Relaxed structures: Sb4Se3Te3

In Sb4Se3Te3, one Se atom in 9 (3-fold site) was replaced by Br or Bi. All runs used one cell of 30 atoms, in which the atoms and the lattice relaxed.

Sb4Se3Te3 (P-1), relaxed in PBE (VASP):
{"group": "P-1", "cell": {"a": 4.202, "b": 7.234, "c": 10.793, "alpha": 95.43, "beta": 101.1, "gamma": 90.08}, "sites": [["Sb", "2i", 0.0945, 0.6926, 0.1915], ["Sb", "2i", 0.4131, 0.8143, 0.8216], ["Se", "1a", 0, 0, 0], ["Se", "2i", 0.1582, 0.3744, 0.3194], ["Te", "1e", 0.5, 0.5, 0], ["Te", "2i", 0.3214, 0.1187, 0.6391]]}

Br substituting for Se (3-fold site) in Sb4Se3Te3 (P-1), 1 in 9, relaxed in PBE (VASP):
30
Lattice="0.7983 4.2337 -7.2513 -10.7085 -2.1144 -0.1253 -0.8139 8.5299 7.2861" pbc="T T T"
Sb -1.471 4.251 -5.042
Br -6.664 2.141 -4.534
Te -10.302 0.01 -3.76
Te 0.374 6.372 -3.607
Se -3.102 4.276 -2.738
Se -3.142 8.432 -2.749
Sb -8.458 6.381 -2.328
Sb -8.521 2.144 -2.207
Sb -1.92 6.367 -1.469
Sb -1.74 2.056 -1.376
Sb -1.67 10.744 -1.286
Te -6.859 0.015 -0.916
Te -6.848 4.269 -0.886
Te -6.862 8.487 -0.931
Se -10.486 2.08 -0.142
Se -10.59 6.474 -0.088
Te -3.884 2.101 0.775
Te -3.929 6.4 0.848
Te -3.856 10.653 0.823
Sb -8.958 0.2 1.218
Sb -9.037 8.335 1.192
Sb -8.91 4.294 1.287
Sb -2.388 4.237 2.27
Sb -2.29 8.531 2.252
Se -7.616 2.154 2.613
Se -7.651 6.403 2.661
Te -0.414 6.375 3.631
Se -3.869 8.542 4.55
Sb -9.281 6.396 4.947
Se -0.916 8.502 7.264

Bi substituting for Se (3-fold site) in Sb4Se3Te3 (P-1), 1 in 9, relaxed in PBE (VASP):
30
Lattice="0.8671 4.1872 -7.2142 -10.5456 -2.149 -0.0403 -0.8165 8.4547 7.2674" pbc="T T T"
Sb -7.82 4.071 -5.832
Sb -1.575 4.201 -4.982
Bi -6.082 1.995 -4.403
Te 0.428 2.126 -3.628
Te 0.433 6.274 -3.612
Se -3.128 4.081 -2.82
Se -3.092 8.579 -2.731
Sb -8.136 2.049 -2.192
Sb -8.258 6.239 -2.245
Sb -1.654 2.157 -1.394
Sb -1.794 10.51 -1.429
Sb -1.636 6.357 -1.275
Te -6.64 -0.07 -0.794
Te -6.629 4.166 -0.783
Te -6.613 8.34 -0.83
Se -10.369 -2.069 -0.064
Se -0.228 4.269 0.029
Se -0.101 8.302 -0.008
Te -3.942 2.159 0.821
Te -3.887 6.359 0.816
Te -3.941 10.548 0.79
Sb -8.786 4.211 1.395
Sb -8.546 8.35 1.405
Sb -2.281 4.235 2.18
Sb -2.296 8.448 2.222
Se -7.442 6.198 2.717
Se -7.454 2.124 2.804
Te -0.436 6.353 3.642
Se -3.92 8.449 4.466
Sb -9.26 6.32 5.132
